Computed properties of V2Sn3S6Se4 (P3m1)

The starting structure is that of SnS2 (P-3m1), with 2/5 of the Sn replaced by V and 2/5 of the S replaced by Se in one ordered arrangement.

VASP relaxed the cell in r2SCAN+D3(BJ), with PBE PAW potentials (S, V_sv, Se, Sn_d), a 500 eV cutoff, Gaussian smearing of 0.1 eV. A copy was also relaxed with rev-vdW-DF2 (VASP).

Computing times, on virtual CPUs of a shared Intel Xeon server
Method | k-points | One run
r2SCAN+D3(BJ) (VASP) | 10×10×1 | not given
r2SCAN+D3(BJ) (GPAW) | 10×10×1 | 38 min on 8 CPUs
rev-vdW-DF2 (VASP) | 10×10×1 | not given
SCAN+rVV10 (VASP) | 10×10×1 | not given
HSE06+D3(BJ) (VASP) | 6×6×1 | not given
PBEsol+DMFT (w2dynamics) | 10×10×1 | not given
One run is the wall time to compute the 15-atom cell from scratch, at fixed geometry with those k-points, plus any analysis of its bands, orbitals and charges, which differs between methods. DMFT's k-points and times are for primitive cells, which can have fewer atoms, and one run covers its bands and all the iterations of its loop.

A machine-learned potential finds that this structure, once disturbed, distorts and gains at least 7 meV per atom. r2SCAN+D3(BJ) tends to overstate a metal's moments. The formation energy's elemental references include the S8 molecule. The density of states is a broadened average over interpolated bands, and can be 20% or more from the value at the Fermi level itself. The spins were started parallel, and another order may lie lower.

Method | Formation energy (eV/atom) | Spin moment per atom (μB) | Volume per atom (Å³) | Density of states within 0.4 eV of E_F (states/eV per atom)
r2SCAN+D3(BJ) | −0.641 | 0.14 | 22.21 | 0.35
rev-vdW-DF2 | −0.543 | 0.14 | 22.06 | 0.42

It has no band gap in r2SCAN+D3(BJ), and the states at the Fermi level are mainly V d. Dynamical mean-field theory (PBEsol+DMFT in w2dynamics; U = 4.9 eV and J = 0.64 eV on V d; a static U of 3 eV on S p and 3 eV on Se p) describes the paramagnet at 600 K. Such results depend on U and J, and some true Mott insulators stay metals. The paramagnet is a metal whose quasiparticles are damped, so its mass enhancement is rough. It has a mass enhancement of 2.0 and unscreened d moments of up to 1.1 μB.

Trigonal, P3m1 (No. 156), with a = 3.595 Å, c = 29.768 Å
S 1b (1/3, 2/3, 0.2499), 1c (2/3, 1/3, 0.3476), 1c (2/3, 1/3, 0.5535), 1c (2/3, 1/3, 0.7468), 1b (1/3, 2/3, 0.8466), 1c (2/3, 1/3, 0.9486)
V 1a (0, 0, 0.2099), 1a (0, 0, 0.5938)
Se 1b (1/3, 2/3, 0.0539), 1c (2/3, 1/3, 0.1582), 1b (1/3, 2/3, 0.4529), 1b (1/3, 2/3, 0.6453)
Sn 1a (0, 0, 0.9987), 1a (0, 0, 0.3976), 1a (0, 0, 0.7968)